Relaxed structures: Ge5C3

One point defect at a time was put into Ge5C3: C vacancy; Cu interstitial. The perfect cell has 32 atoms. Its lattice was held, and the atoms relaxed.

A neutral C vacancy in Ge5C3 (P-43m), 32-atom cell, relaxed in r2SCAN (VASP):
{"group": "I-42m", "cell": {"a": 9.731, "c": 9.731}, "sites": [["C", "2b", 0, 0, 0.5], ["C", "4c", 0, 0.5, 0], ["C", "16j", 0.0008, 0.2547, 0.7342], ["Ge", "8i", 0.0995, 0.0995, 0.1678], ["Ge", "8i", 0.1273, 0.1273, 0.6212], ["Ge", "8i", 0.2234, 0.2234, 0.002], ["Ge", "16j", 0.1104, 0.3807, 0.8679]]}

A neutral C vacancy in Ge5C3 (P-43m), 32-atom cell, relaxed in PBE (GPAW):
{"group": "I-42m", "cell": {"a": 9.839, "c": 9.839}, "sites": [["C", "2b", 0, 0, 0.5], ["C", "4c", 0, 0.5, 0], ["C", "16j", 0.0008, 0.2548, 0.7342], ["Ge", "8i", 0.0992, 0.0992, 0.1684], ["Ge", "8i", 0.1271, 0.1271, 0.6213], ["Ge", "8i", 0.2231, 0.2231, 0.002], ["Ge", "16j", 0.11, 0.3809, 0.8676]]}

A neutral Cu interstitial in Ge5C3 (P-43m), 32-atom cell, relaxed in r2SCAN (VASP):
{"group": "R3m", "cell": {"a": 13.762, "c": 8.428}, "sites": [["C", "9b", 0.0858, 0.1715, 0.4152], ["C", "9b", 0.1688, 0.0844, 0.0777], ["C", "18c", 0.0001, 0.2506, 0.75], ["Cu", "3a", 0, 0, 0.4793], ["Ge", "3a", 0, 0, 0.0288], ["Ge", "3a", 0, 0, 0.761], ["Ge", "9b", 0.0039, 0.502, 0.7525], ["Ge", "9b", 0.0915, 0.1831, 0.665], ["Ge", "9b", 0.1626, 0.0813, 0.3146], ["Ge", "9b", 0.168, 0.3361, 0.355], ["Ge", "18c", 0.0893, 0.4089, 0.6575]]}

A neutral Cu interstitial in Ge5C3 (P-43m), 32-atom cell, relaxed in PBE (GPAW):
{"group": "R3m", "cell": {"a": 13.914, "c": 8.521}, "sites": [["C", "9b", 0.0854, 0.1708, 0.4145], ["C", "9b", 0.1689, 0.0845, 0.0774], ["C", "18c", 0.0001, 0.2507, 0.7497], ["Cu", "3a", 0, 0, 0.4816], ["Ge", "3a", 0, 0, 0.0306], ["Ge", "3a", 0, 0, 0.7626], ["Ge", "9b", 0.0043, 0.5021, 0.7527], ["Ge", "9b", 0.0915, 0.1831, 0.6647], ["Ge", "9b", 0.1626, 0.0813, 0.3145], ["Ge", "9b", 0.168, 0.3359, 0.3557], ["Ge", "18c", 0.0894, 0.4087, 0.657]]}
